Relaxed structures: Sn3GeS2Se6

Biaxial strain was applied to Sn3GeS2Se6 in the (0001) plane. Positive strain is tensile. Indices refer to the conventional cell of the ordered crystal (P-3m1). The atoms and the rest of the lattice relaxed, so that the only stress is the imposed one.

Sn3GeS2Se6 (P-3m1), -1.6% biaxial strain in the (0001) plane, relaxed in PBE+D3(BJ) (VASP):
{"group": "P-3m1", "cell": {"a": 3.682, "c": 24.094}, "sites": [["Ge", "1a", 0, 0, 0], ["S", "2d", "1/3", "2/3", 0.5612], ["Se", "2d", "1/3", "2/3", 0.0618], ["Se", "2d", "1/3", "2/3", 0.3187], ["Se", "2d", "1/3", "2/3", 0.818], ["Sn", "1b", 0, 0, 0.5], ["Sn", "2c", 0, 0, 0.2505]]}

Sn3GeS2Se6 (P-3m1), -0.8% biaxial strain in the (0001) plane, relaxed in PBE+D3(BJ) (VASP):
{"group": "P-3m1", "cell": {"a": 3.712, "c": 23.889}, "sites": [["Ge", "1a", 0, 0, 0], ["S", "2d", "1/3", "2/3", 0.5613], ["Se", "2d", "1/3", "2/3", 0.062], ["Se", "2d", "1/3", "2/3", 0.3186], ["Se", "2d", "1/3", "2/3", 0.8184], ["Sn", "1b", 0, 0, 0.5], ["Sn", "2c", 0, 0, 0.2501]]}

Sn3GeS2Se6 (P-3m1), +0.8% biaxial strain in the (0001) plane, relaxed in PBE+D3(BJ) (VASP):
{"group": "P-3m1", "cell": {"a": 3.772, "c": 23.471}, "sites": [["Ge", "1a", 0, 0, 0], ["S", "2d", "1/3", "2/3", 0.5615], ["Se", "2d", "1/3", "2/3", 0.0624], ["Se", "2d", "1/3", "2/3", 0.3182], ["Se", "2d", "1/3", "2/3", 0.8196], ["Sn", "1b", 0, 0, 0.5], ["Sn", "2c", 0, 0, 0.2494]]}

Sn3GeS2Se6 (P-3m1), +1.6% biaxial strain in the (0001) plane, relaxed in PBE+D3(BJ) (VASP):
{"group": "P-3m1", "cell": {"a": 3.802, "c": 23.233}, "sites": [["Ge", "1a", 0, 0, 0], ["S", "2d", "1/3", "2/3", 0.5617], ["Se", "2d", "1/3", "2/3", 0.0627], ["Se", "2d", "1/3", "2/3", 0.3181], ["Se", "2d", "1/3", "2/3", 0.8203], ["Sn", "1b", 0, 0, 0.5], ["Sn", "2c", 0, 0, 0.249]]}

Sn3GeS2Se6 (P-3m1), +1.6% biaxial strain in the (0001) plane, other dimensions held, relaxed in PBE+D3(BJ) (VASP):
{"group": "P-3m1", "cell": {"a": 3.802, "c": 23.691}, "sites": [["Ge", "1a", 0, 0, 0], ["S", "2d", "1/3", "2/3", 0.5606], ["Se", "2d", "1/3", "2/3", 0.0617], ["Se", "2d", "1/3", "2/3", 0.3169], ["Se", "2d", "1/3", "2/3", 0.819], ["Sn", "1b", 0, 0, 0.5], ["Sn", "2c", 0, 0, 0.249]]}
